Relaxed structures: TiSn3S8

One point defect at a time was put into TiSn3S8: Sn vacancy; Ti interstitial; H interstitial. The perfect cell has 24 atoms. Its lattice was held, and the atoms relaxed.

TiSn3S8 (R-3m), relaxed in PBE (Quantum ESPRESSO):
{"group": "R-3m", "cell": {"a": 7.464, "c": 17.544}, "sites": [["S", "6c", 0, 0, 0.2507], ["S", "18h", 0.0174, 0.5087, 0.2463], ["Sn", "9e", 0, 0.5, 0], ["Ti", "3b", 0, 0, 0.5]]}

A neutral Sn vacancy in TiSn3S8 (R-3m), 24-atom cell, relaxed in PBE (Quantum ESPRESSO):
{"group": "C2/m", "cell": {"a": 12.929, "b": 7.464, "c": 12.464, "beta": 110.23}, "sites": [["S", "4i", 0.115, 0.5, 0.3654], ["S", "4i", 0.1211, 0.5, 0.8746], ["S", "4i", 0.1429, 0, 0.8716], ["S", "4i", 0.1877, 0, 0.3599], ["S", "8j", 0.1191, 0.1387, 0.6161], ["S", "8j", 0.1275, 0.252, 0.1296], ["Sn", "2b", 0, 0.5, 0], ["Sn", "4e", 0.25, 0.25, 0], ["Sn", "4f", 0.25, 0.25, 0.5], ["Ti", "4i", 0.2177, 0.5, 0.2431]]}

A neutral Ti interstitial in TiSn3S8 (R-3m), 24-atom cell, relaxed in PBE (Quantum ESPRESSO):
25
Lattice="-7.4643 0 0 3.7321 6.4643 0 0 -4.3095 -11.6957" pbc="T T T"
Sn -1.796 -1.16 -11.684
Sn 1.796 -1.16 -11.684
S -3.732 -2.179 -10.286
S -1.786 1.004 -10.288
S 1.786 1.004 -10.288
S 0 -2.083 -10.166
Ti 0 0.125 -8.852
S -3.732 2.124 -7.651
S -5.62 -0.923 -7.635
S -1.844 -0.923 -7.635
S 0 2.121 -7.565
Sn 0 -2.152 -6.493
Sn -1.882 1.139 -6.034
Sn 1.882 1.139 -6.034
S -3.732 0.082 -4.424
S 0 0.325 -4.291
S -1.986 3.125 -4.12
S 1.986 3.125 -4.12
Ti -3.732 4.572 -3.763
Ti -3.732 1.818 -2.927
S -5.522 1.053 -1.523
S -1.942 1.053 -1.523
S -3.732 4.145 -1.48
S 0 4.235 -1.533
Sn 0 6.404 -0.047

A neutral H interstitial in TiSn3S8 (R-3m), 24-atom cell, relaxed in PBE (Quantum ESPRESSO):
25
Lattice="-7.4643 0 0 3.7321 6.4643 0 0 -4.3095 -11.6957" pbc="T T T"
S -3.739 -2.164 -10.256
S -0.007 -2.125 -10.209
S -1.773 0.975 -10.207
S 1.759 0.975 -10.207
Ti -0.007 -0.107 -8.871
S -0.007 2.036 -7.514
S -5.703 -1.078 -7.44
S -1.775 -1.078 -7.44
S -3.739 2.059 -7.376
Sn -1.788 1.039 -6.002
Sn 1.774 1.039 -6.002
Sn -3.739 4.239 -5.916
S -0.007 -0.045 -4.456
S -3.739 0.175 -4.368
S -1.995 3.066 -4.382
S 1.981 3.066 -4.382
H -3.739 -1.112 -3.901
Ti -3.739 2.325 -2.814
S -5.491 1.131 -1.58
S -1.987 1.131 -1.58
S -3.739 4.273 -1.556
S -0.007 4.274 -1.51
Sn -5.617 3.191 -0.019
Sn -1.861 3.191 -0.019
Sn -0.007 6.44 -0.029
